Relaxed structures: NiSn

Films of NiSn were cut with (10-10) or (10-11) faces. Each has the bulk's composition, and bare surfaces. The in-plane lattice was held at the bulk's, and all atoms relaxed.

The (10-10) surface of NiSn (P6/mmm), 10.6 Å film, relaxed in r2SCAN:
14
Lattice="5.2604 0 0 0 4.268 0 0 0 22.071" pbc="T T F"
Sn 2.63 0 6.473
Ni 0 0 6.618
Sn 0 2.134 7.824
Ni 1.313 0 8.802
Ni 3.947 0 8.802
Sn 2.63 2.134 9.474
Sn 0 0 11.036
Ni 2.63 0 11.036
Sn 2.63 2.134 12.597
Ni 1.313 0 13.269
Ni 3.947 0 13.269
Sn 0 2.134 14.247
Ni 0 0 15.453
Sn 2.63 0 15.598

The (10-10) surface of NiSn (P6/mmm), 10.6 Å film, relaxed in PBEsol:
14
Lattice="5.2372 0 0 0 4.2463 0 0 0 22.071" pbc="T T F"
Sn 2.619 0 6.49
Ni 0 0 6.625
Sn 0 2.123 7.836
Ni 1.307 0 8.808
Ni 3.93 0 8.808
Sn 2.619 2.123 9.482
Sn 0 0 11.036
Ni 2.619 0 11.036
Sn 2.619 2.123 12.589
Ni 1.307 0 13.264
Ni 3.93 0 13.264
Sn 0 2.123 14.235
Ni 0 0 15.446
Sn 2.619 0 15.581
